Relaxed structures: CdSnAsSb

In CdSnAsSb, a fraction x of the As atoms was replaced by Bi. Every composition used one cell of 12 atoms with 3 of these sites, and the atoms and the lattice relaxed.

CdSnAsSb (Cm), relaxed in GAM (VASP):
{"group": "Cm", "cell": {"a": 7.983, "b": 4.609, "c": 8.028, "beta": 109.34}, "sites": [["As", "2a", 0.3566, 0, 0.0695], ["Cd", "2a", 0.0004, 0, 0.0006], ["Sb", "2a", 0.3614, 0.5, 0.5848], ["Sn", "2a", 0.472, 0, 0.4165]]}

CdSnAsSb (Cm), relaxed in HISS (our DFT code):
{"group": "Cm", "cell": {"a": 7.697, "b": 4.444, "c": 7.716, "beta": 109.42}, "sites": [["As", "2a", 0.3559, 0, 0.0676], ["Cd", "2a", 0.4993, 0.5, 0.9979], ["Sb", "2a", 0.3627, 0.5, 0.5882], ["Sn", "2a", 0.4726, 0, 0.4178]]}

CdSnAsSb (Cm), relaxed in rev-vdW-DF2 (CP2K):
{"group": "Cm", "cell": {"a": 7.862, "b": 4.54, "c": 7.837, "beta": 109.53}, "sites": [["As", "2a", 0.3534, 0, 0.0603], ["Cd", "2a", 0.0007, 0, 0.0022], ["Sb", "2a", 0.3641, 0.5, 0.5921], ["Sn", "2a", 0.4723, 0, 0.4168]]}

Cd3Sn3BiAs2Sb3 (Cm), relaxed in PBEsol (our DFT code):
{"group": "Cm", "cell": {"a": 7.848, "b": 13.608, "c": 7.738, "beta": 109.76}, "sites": [["As", "4b", 0.1425, 0.1662, 0.9293], ["Bi", "2a", 0.157, 0.5, 0.9699], ["Cd", "2a", 0.0288, 0, 0.0075], ["Cd", "4b", 0.4885, 0.18, 0.0047], ["Sb", "2a", 0.1385, 0, 0.4064], ["Sb", "4b", 0.1335, 0.3331, 0.405], ["Sn", "2a", 0.0269, 0.5, 0.5777], ["Sn", "4b", 0.0242, 0.1665, 0.5731]]}

Cd3Sn3BiAs2Sb3 (Cm), relaxed in GAM (VASP):
{"group": "Cm", "cell": {"a": 8.146, "b": 14.116, "c": 8.136, "beta": 109.46}, "sites": [["As", "4b", 0.1403, 0.1661, 0.9218], ["Bi", "2a", 0.152, 0.5, 0.9564], ["Cd", "2a", 0.0287, 0, 0.0078], ["Cd", "4b", 0.4887, 0.1805, 0.0059], ["Sb", "2a", 0.1395, 0, 0.4137], ["Sb", "4b", 0.1372, 0.332, 0.4132], ["Sn", "2a", 0.025, 0.5, 0.5728], ["Sn", "4b", 0.0255, 0.1665, 0.5765]]}

Cd3Sn3BiAs2Sb3 (Cm), relaxed in HSE06 (our DFT code):
{"group": "Cm", "cell": {"a": 7.886, "b": 13.665, "c": 7.838, "beta": 109.55}, "sites": [["As", "4b", 0.1411, 0.1662, 0.9247], ["Bi", "2a", 0.1542, 0.5, 0.9619], ["Cd", "2a", 0.0274, 0, 0.0073], ["Cd", "4b", 0.4886, 0.1796, 0.0043], ["Sb", "2a", 0.1394, 0, 0.4107], ["Sb", "4b", 0.1357, 0.3326, 0.4095], ["Sn", "2a", 0.0268, 0.5, 0.5774], ["Sn", "4b", 0.0251, 0.1665, 0.5756]]}

Cd3Sn3BiAs2Sb3 (Cm), relaxed in HISS (our DFT code):
{"group": "Cm", "cell": {"a": 7.831, "b": 13.574, "c": 7.8, "beta": 109.5}, "sites": [["As", "4b", 0.1409, 0.166, 0.9236], ["Bi", "2a", 0.1528, 0.5, 0.9585], ["Cd", "2a", 0.0274, 0, 0.009], ["Cd", "4b", 0.4897, 0.1797, 0.0063], ["Sb", "2a", 0.139, 0, 0.4111], ["Sb", "4b", 0.136, 0.3322, 0.4101], ["Sn", "2a", 0.026, 0.5, 0.5754], ["Sn", "4b", 0.0251, 0.1664, 0.5757]]}

Cd3Sn3BiAs2Sb3 (Cm), relaxed in rev-vdW-DF2 (CP2K):
{"group": "Cm", "cell": {"a": 8.014, "b": 13.894, "c": 7.915, "beta": 109.67}, "sites": [["As", "4b", 0.1424, 0.1661, 0.9295], ["Bi", "2a", 0.1565, 0.5, 0.9696], ["Cd", "2a", 0.0278, 0, 0.0059], ["Cd", "4b", 0.4871, 0.1801, 0.0018], ["Sb", "2a", 0.1399, 0, 0.408], ["Sb", "4b", 0.1341, 0.3329, 0.4061], ["Sn", "2a", 0.0278, 0.5, 0.5788], ["Sn", "4b", 0.0247, 0.1665, 0.5741]]}

Cd3Sn3Bi2AsSb3 (Cm), relaxed in PBEsol (our DFT code):
{"group": "Cm", "cell": {"a": 7.991, "b": 13.879, "c": 7.838, "beta": 109.81}, "sites": [["As", "2a", 0.3046, 0, 0.9154], ["Bi", "4b", 0.3188, 0.3326, 0.9573], ["Cd", "2a", 0.1448, 0.5, 0.0119], ["Cd", "4b", 0.1847, 0.1528, 0.0151], ["Sb", "2a", 0.2982, 0.5, 0.4043], ["Sb", "4b", 0.3034, 0.1666, 0.4052], ["Sn", "2a", 0.1872, 0, 0.5626], ["Sn", "4b", 0.19, 0.333, 0.5681]]}

Cd3Sn3Bi2AsSb3 (Cm), relaxed in HSE06 (our DFT code):
{"group": "Cm", "cell": {"a": 8.033, "b": 13.929, "c": 7.935, "beta": 109.66}, "sites": [["As", "2a", 0.304, 0, 0.913], ["Bi", "4b", 0.3165, 0.3325, 0.9505], ["Cd", "2a", 0.1457, 0.5, 0.0113], ["Cd", "4b", 0.1838, 0.1532, 0.015], ["Sb", "2a", 0.3007, 0.5, 0.4084], ["Sb", "4b", 0.3045, 0.1659, 0.4091], ["Sn", "2a", 0.1885, 0, 0.5667], ["Sn", "4b", 0.1901, 0.333, 0.5685]]}

Cd3Sn3Bi2AsSb3 (Cm), relaxed in HISS (our DFT code):
{"group": "Cm", "cell": {"a": 7.978, "b": 13.827, "c": 7.899, "beta": 109.6}, "sites": [["As", "2a", 0.3038, 0, 0.9126], ["Bi", "4b", 0.3157, 0.3325, 0.9479], ["Cd", "2a", 0.1463, 0.5, 0.0125], ["Cd", "4b", 0.184, 0.1533, 0.0165], ["Sb", "2a", 0.3014, 0.5, 0.4089], ["Sb", "4b", 0.3046, 0.1655, 0.4098], ["Sn", "2a", 0.1889, 0, 0.5679], ["Sn", "4b", 0.1898, 0.333, 0.5676]]}

CdSnBiSb (Cm), relaxed in r2SCAN (our DFT code):
{"group": "Cm", "cell": {"a": 8.175, "b": 4.732, "c": 8.091, "beta": 109.64}, "sites": [["Bi", "2a", 0.3551, 0, 0.0647], ["Cd", "2a", 0.4903, 0.5, 0.9718], ["Sb", "2a", 0.3643, 0.5, 0.5924], ["Sn", "2a", 0.4808, 0, 0.4426]]}

CdSnBiSb (Cm), relaxed in PBEsol (our DFT code):
{"group": "Cm", "cell": {"a": 8.125, "b": 4.7, "c": 8.025, "beta": 109.7}, "sites": [["Bi", "2a", 0.3542, 0, 0.0628], ["Cd", "2a", 0.4898, 0.5, 0.9706], ["Sb", "2a", 0.365, 0.5, 0.5941], ["Sn", "2a", 0.4814, 0, 0.444]]}

CdSnBiSb (Cm), relaxed in GAM (VASP):
{"group": "Cm", "cell": {"a": 8.461, "b": 4.892, "c": 8.46, "beta": 109.46}, "sites": [["Bi", "2a", 0.3573, 0, 0.072], ["Cd", "2a", 0.4878, 0.5, 0.9645], ["Sb", "2a", 0.3632, 0.5, 0.5886], ["Sn", "2a", 0.4823, 0, 0.4465]]}

CdSnBiSb (Cm), relaxed in HSE06 (our DFT code):
{"group": "Cm", "cell": {"a": 8.176, "b": 4.723, "c": 8.085, "beta": 109.68}, "sites": [["Bi", "2a", 0.3552, 0, 0.0651], ["Cd", "2a", 0.4912, 0.5, 0.9736], ["Sb", "2a", 0.3638, 0.5, 0.5915], ["Sn", "2a", 0.4804, 0, 0.4413]]}

CdSnBiSb (Cm), relaxed in HISS (our DFT code):
{"group": "Cm", "cell": {"a": 8.118, "b": 4.688, "c": 8.042, "beta": 109.68}, "sites": [["Bi", "2a", 0.3556, 0, 0.0662], ["Cd", "2a", 0.4911, 0.5, 0.9731], ["Sb", "2a", 0.3636, 0.5, 0.5911], ["Sn", "2a", 0.4802, 0, 0.441]]}

CdSnBiSb (Cm), relaxed in rev-vdW-DF2 (CP2K):
{"group": "Cm", "cell": {"a": 8.31, "b": 4.801, "c": 8.207, "beta": 109.74}, "sites": [["Bi", "2a", 0.1459, 0.5, 0.9373], ["Cd", "2a", 0.0096, 0, 0.0279], ["Sb", "2a", 0.1352, 0, 0.4064], ["Sn", "2a", 0.0188, 0.5, 0.5568]]}
